Relaxed structures: TiV4Si3

In TiV4Si3, every Ti atom was replaced by Nb, Hf or Ta. Each began in the structure of TiV4Si3, and the atoms and the lattice relaxed within its symmetry.

TiV4Si3 (I4/mcm), relaxed in r2SCAN (VASP):
{"group": "I4/mcm", "cell": {"a": 9.508, "c": 4.685}, "sites": [["Si", "4a", 0, 0, 0.25], ["Si", "8h", 0.1706, 0.3294, 0], ["Ti", "4b", 0, 0.5, 0.25], ["V", "16k", 0.0719, 0.2204, 0.5]]}

TiV4Si3 (I4/mcm), relaxed in PBEsol (GPAW):
{"group": "I4/mcm", "cell": {"a": 9.472, "c": 4.676}, "sites": [["Si", "4a", 0, 0, 0.25], ["Si", "8h", 0.1705, 0.3295, 0], ["Ti", "4b", 0, 0.5, 0.25], ["V", "16k", 0.0722, 0.2209, 0.5]]}

TiV4Si3 (I4/mcm), relaxed in revTPSS (VASP):
{"group": "I4/mcm", "cell": {"a": 9.465, "c": 4.665}, "sites": [["Si", "4a", 0, 0, 0.25], ["Si", "8h", 0.1708, 0.3292, 0], ["Ti", "4b", 0, 0.5, 0.25], ["V", "16k", 0.0722, 0.2207, 0.5]]}

TiV4Si3 (I4/mcm), relaxed in rev-vdW-DF2 (CP2K):
{"group": "I4/mcm", "cell": {"a": 9.524, "c": 4.701}, "sites": [["Si", "4a", 0, 0, 0.25], ["Si", "8h", 0.1705, 0.3295, 0], ["Ti", "4b", 0, 0.5, 0.25], ["V", "16k", 0.072, 0.2209, 0.5]]}

NbV4Si3 (I4/mcm), relaxed in PBEsol (GPAW):
{"group": "I4/mcm", "cell": {"a": 9.464, "c": 4.806}, "sites": [["Nb", "4b", 0, 0.5, 0.25], ["Si", "4a", 0, 0, 0.25], ["Si", "8h", 0.1741, 0.3259, 0], ["V", "16k", 0.0707, 0.2217, 0.5]]}

NbV4Si3 (I4/mcm), relaxed in rev-vdW-DF2 (CP2K):
{"group": "I4/mcm", "cell": {"a": 9.508, "c": 4.847}, "sites": [["Nb", "4b", 0, 0.5, 0.25], ["Si", "4a", 0, 0, 0.25], ["Si", "8h", 0.1743, 0.3257, 0], ["V", "16k", 0.0703, 0.2217, 0.5]]}

HfV4Si3 (I4/mcm), relaxed in PBEsol (GPAW):
{"group": "I4/mcm", "cell": {"a": 9.558, "c": 4.853}, "sites": [["Hf", "4b", 0, 0.5, 0.25], ["Si", "4a", 0, 0, 0.25], ["Si", "8h", 0.1764, 0.3236, 0], ["V", "16k", 0.069, 0.2182, 0.5]]}

HfV4Si3 (I4/mcm), relaxed in rev-vdW-DF2 (CP2K):
{"group": "I4/mcm", "cell": {"a": 9.604, "c": 4.872}, "sites": [["Hf", "4b", 0, 0.5, 0.25], ["Si", "4a", 0, 0, 0.25], ["Si", "8h", 0.1763, 0.3237, 0], ["V", "16k", 0.0688, 0.2182, 0.5]]}

TaV4Si3 (I4/mcm), relaxed in PBEsol (GPAW):
{"group": "I4/mcm", "cell": {"a": 9.432, "c": 4.868}, "sites": [["Si", "4a", 0, 0, 0.25], ["Si", "8h", 0.1734, 0.3266, 0], ["Ta", "4b", 0, 0.5, 0.25], ["V", "16k", 0.071, 0.2225, 0.5]]}

TaV4Si3 (I4/mcm), relaxed in revTPSS (VASP):
{"group": "I4/mcm", "cell": {"a": 9.425, "c": 4.851}, "sites": [["Si", "4a", 0, 0, 0.25], ["Si", "8h", 0.1734, 0.3266, 0], ["Ta", "4b", 0, 0.5, 0.25], ["V", "16k", 0.071, 0.2223, 0.5]]}

TaV4Si3 (I4/mcm), relaxed in rev-vdW-DF2 (CP2K):
{"group": "I4/mcm", "cell": {"a": 9.473, "c": 4.896}, "sites": [["Si", "4a", 0, 0, 0.25], ["Si", "8h", 0.1732, 0.3268, 0], ["Ta", "4b", 0, 0.5, 0.25], ["V", "16k", 0.0709, 0.2227, 0.5]]}
